WVS3Se (P3m1)

This crystal was built from WMoS3Se (P3m1; itself made from MoS2 by substitution) by replacing Mo by V.

PBE+D3(BJ): plane-wave DFT (VASP), gave the structure

Computing times, on virtual CPUs of a shared server
Method | k-points | One run
PBE+D3(BJ) (VASP) | 12×12×2 | 4.3 min on 12 CPUs
One run is the wall time to compute the 12-atom cell from scratch, at fixed geometry with those k-points, plus any analysis of its bands, orbitals and charges, which differs between methods.

The density of states is a broadened average over interpolated bands, and can be 20% or more from the value at the Fermi level itself. The formation energy's elemental references include the S8 molecule. The spins were started parallel, and another order may lie lower.

Method | Formation energy (eV/atom) | Spin moment per atom (μB) | Volume per atom (Å³) | Density of states within 0.4 eV of E_F (states/eV per atom)
PBE+D3(BJ) | −0.886 | 0.13 | 17.56 | 0.29

It has no band gap in PBE+D3(BJ), and the states at the Fermi level are mainly V d.

The crystal is trigonal (P3m1). Its primitive cell in extended XYZ format, in Å:
12
Lattice="-1.5878 -2.7502 0 -1.5878 2.7502 0 0 0 -24.1287" pbc="T T T"
S -1.588 0.917 -19.698
S -1.588 0.917 -22.637
S 0 0 -4.511
S -1.588 0.917 -7.42
S 0 0 -1.38
S -1.588 0.917 -10.553
Se 0 0 -16.788
Se 0 0 -13.527
V 0 0 -21.166
V -1.588 0.917 -15.162
W 0 0 -8.986
W -1.588 0.917 -2.945